Relaxed structures: BaSrHf2O6

In BaSrHf2O6, every Sr atom was replaced by Ca, Sn or Pb. Each began in the structure of BaSrHf2O6, and the atoms and the lattice relaxed within its symmetry.

BaCaHf2O6 (P4/mmm), held on the lattice of BaSrHf2O6, relaxed in PBEsol (VASP):
{"group": "P4/mmm", "cell": {"a": 4.125, "c": 8.249}, "sites": [["Ba", "1a", 0, 0, 0], ["Ca", "1b", 0, 0, 0.5], ["Hf", "2h", 0.5, 0.5, 0.2554], ["O", "1c", 0.5, 0.5, 0], ["O", "1d", 0.5, 0.5, 0.5], ["O", "4i", 0, 0.5, 0.2602]]}
